Relaxed structures: HfTiCu2Ge4

In HfTiCu2Ge4, one Ti atom in 4 was replaced by Zr or W. All runs used one cell of 32 atoms, in which the atoms and the lattice relaxed.

HfTiCu2Ge4 (P4mm), relaxed in PBEsol:
{"group": "P4mm", "cell": {"a": 3.712, "c": 8.822}, "sites": [["Cu", "2c", 0, 0.5, 0.2713], ["Ge", "1a", 0, 0, 0.0892], ["Ge", "1b", 0.5, 0.5, 0.4533], ["Ge", "2c", 0, 0.5, 0.7565], ["Hf", "1b", 0.5, 0.5, 0.0004], ["Ti", "1a", 0, 0, 0.5279]]}

HfTiCu2Ge4 (P4mm), relaxed in HSE06:
{"group": "P4mm", "cell": {"a": 3.733, "c": 8.929}, "sites": [["Cu", "2c", 0, 0.5, 0.2719], ["Ge", "1a", 0, 0, 0.4545], ["Ge", "1b", 0.5, 0.5, 0.0894], ["Ge", "2c", 0, 0.5, 0.7554], ["Hf", "1a", 0, 0, 0.9987], ["Ti", "1b", 0.5, 0.5, 0.529]]}

HfTiCu2Ge4 (P4mm), relaxed in HISS:
{"group": "P4mm", "cell": {"a": 3.716, "c": 8.897}, "sites": [["Cu", "2c", 0, 0.5, 0.2721], ["Ge", "1a", 0, 0, 0.4547], ["Ge", "1b", 0.5, 0.5, 0.0898], ["Ge", "2c", 0, 0.5, 0.755], ["Hf", "1a", 0, 0, 0.9987], ["Ti", "1b", 0.5, 0.5, 0.5288]]}

Zr substituting for Ti in HfTiCu2Ge4 (P4mm), 1 in 4, relaxed in r2SCAN:
{"group": "I4mm", "cell": {"a": 7.475, "c": 18.008}, "sites": [["Cu", "8d", 0, 0.2486, 0.1163], ["Cu", "8d", 0, 0.2532, 0.6146], ["Ge", "2a", 0, 0, 0.2058], ["Ge", "2a", 0, 0, 0.7018], ["Ge", "4b", 0, 0.5, 0.2043], ["Ge", "8c", 0.2451, 0.2451, 0.0265], ["Ge", "8d", 0, 0.2495, 0.8709], ["Ge", "8d", 0, 0.2531, 0.3694], ["Hf", "8c", 0.2488, 0.2488, 0.7497], ["Ti", "2a", 0, 0, 0.9852], ["Ti", "4b", 0, 0.5, 0.4848], ["Zr", "2a", 0, 0, 0.4868]]}

Zr substituting for Ti in HfTiCu2Ge4 (P4mm), 1 in 4, relaxed in PBEsol:
{"group": "I4mm", "cell": {"a": 7.45, "c": 17.751}, "sites": [["Cu", "8d", 0, 0.2487, 0.1161], ["Cu", "8d", 0, 0.2533, 0.6147], ["Ge", "2a", 0, 0, 0.2071], ["Ge", "2a", 0, 0, 0.7032], ["Ge", "4b", 0, 0.5, 0.2057], ["Ge", "8c", 0.2453, 0.2453, 0.025], ["Ge", "8d", 0, 0.2494, 0.8711], ["Ge", "8d", 0, 0.253, 0.3695], ["Hf", "8c", 0.2488, 0.2488, 0.7492], ["Ti", "2a", 0, 0, 0.9857], ["Ti", "4b", 0, 0.5, 0.4854], ["Zr", "2a", 0, 0, 0.4873]]}

Zr substituting for Ti in HfTiCu2Ge4 (P4mm), 1 in 4, relaxed in HSE06:
{"group": "I4mm", "cell": {"a": 7.49, "c": 17.983}, "sites": [["Cu", "8d", 0, 0.2485, 0.1159], ["Cu", "8d", 0, 0.2535, 0.6143], ["Ge", "2a", 0, 0, 0.2072], ["Ge", "2a", 0, 0, 0.703], ["Ge", "4b", 0, 0.5, 0.2056], ["Ge", "8c", 0.2448, 0.2448, 0.0244], ["Ge", "8d", 0, 0.2494, 0.8715], ["Ge", "8d", 0, 0.2531, 0.3699], ["Hf", "8c", 0.2487, 0.2487, 0.7501], ["Ti", "2a", 0, 0, 0.9854], ["Ti", "4b", 0, 0.5, 0.4848], ["Zr", "2a", 0, 0, 0.4868]]}

Zr substituting for Ti in HfTiCu2Ge4 (P4mm), 1 in 4, relaxed in HISS:
{"group": "I4mm", "cell": {"a": 7.455, "c": 17.934}, "sites": [["Cu", "8d", 0, 0.2485, 0.1159], ["Cu", "8d", 0, 0.2535, 0.6142], ["Ge", "2a", 0, 0, 0.2071], ["Ge", "2a", 0, 0, 0.7027], ["Ge", "4b", 0, 0.5, 0.2054], ["Ge", "8c", 0.2445, 0.2445, 0.0244], ["Ge", "8d", 0, 0.2494, 0.8716], ["Ge", "8d", 0, 0.2532, 0.37], ["Hf", "8c", 0.2487, 0.2487, 0.7501], ["Ti", "2a", 0, 0, 0.9857], ["Ti", "4b", 0, 0.5, 0.4848], ["Zr", "2a", 0, 0, 0.4869]]}

W substituting for Ti in HfTiCu2Ge4 (P4mm), 1 in 4, relaxed in r2SCAN:
{"group": "I4mm", "cell": {"a": 7.418, "c": 17.93}, "sites": [["Cu", "8d", 0, 0.248, 0.6152], ["Cu", "8d", 0, 0.2521, 0.1135], ["Ge", "2a", 0, 0, 0.2025], ["Ge", "2a", 0, 0, 0.7074], ["Ge", "4b", 0, 0.5, 0.2046], ["Ge", "8c", 0.2479, 0.2479, 0.5243], ["Ge", "8d", 0, 0.2505, 0.8727], ["Ge", "8d", 0, 0.2513, 0.3714], ["Hf", "8c", 0.2494, 0.2494, 0.2507], ["Ti", "2a", 0, 0, 0.9835], ["Ti", "4b", 0, 0.5, 0.4859], ["W", "2a", 0, 0, 0.4813]]}

W substituting for Ti in HfTiCu2Ge4 (P4mm), 1 in 4, relaxed in PBEsol:
{"group": "I4mm", "cell": {"a": 7.395, "c": 17.697}, "sites": [["Cu", "8d", 0, 0.2482, 0.6151], ["Cu", "8d", 0, 0.2517, 0.1138], ["Ge", "2a", 0, 0, 0.2041], ["Ge", "2a", 0, 0, 0.7082], ["Ge", "4b", 0, 0.5, 0.2058], ["Ge", "8c", 0.2486, 0.2486, 0.5232], ["Ge", "8d", 0, 0.2504, 0.8726], ["Ge", "8d", 0, 0.2515, 0.3712], ["Hf", "8c", 0.2495, 0.2495, 0.2503], ["Ti", "2a", 0, 0, 0.9842], ["Ti", "4b", 0, 0.5, 0.4862], ["W", "2a", 0, 0, 0.482]]}

W substituting for Ti in HfTiCu2Ge4 (P4mm), 1 in 4, relaxed in HSE06:
{"group": "I4mm", "cell": {"a": 7.424, "c": 17.952}, "sites": [["Cu", "8d", 0, 0.248, 0.615], ["Cu", "8d", 0, 0.2519, 0.1132], ["Ge", "2a", 0, 0, 0.2036], ["Ge", "2a", 0, 0, 0.7089], ["Ge", "4b", 0, 0.5, 0.2058], ["Ge", "8c", 0.2478, 0.2478, 0.5225], ["Ge", "8d", 0, 0.2506, 0.8733], ["Ge", "8d", 0, 0.2514, 0.3718], ["Hf", "8c", 0.2494, 0.2494, 0.2512], ["Ti", "2a", 0, 0, 0.9832], ["Ti", "4b", 0, 0.5, 0.4857], ["W", "2a", 0, 0, 0.4809]]}

W substituting for Ti in HfTiCu2Ge4 (P4mm), 1 in 4, relaxed in HISS:
{"group": "I4mm", "cell": {"a": 7.385, "c": 17.907}, "sites": [["Cu", "8d", 0, 0.2478, 0.615], ["Cu", "8d", 0, 0.2519, 0.113], ["Ge", "2a", 0, 0, 0.2031], ["Ge", "2a", 0, 0, 0.7088], ["Ge", "4b", 0, 0.5, 0.2055], ["Ge", "8c", 0.2477, 0.2477, 0.5224], ["Ge", "8d", 0, 0.2507, 0.8735], ["Ge", "8d", 0, 0.2515, 0.372], ["Hf", "8c", 0.2493, 0.2493, 0.2513], ["Ti", "2a", 0, 0, 0.9831], ["Ti", "4b", 0, 0.5, 0.4858], ["W", "2a", 0, 0, 0.4811]]}
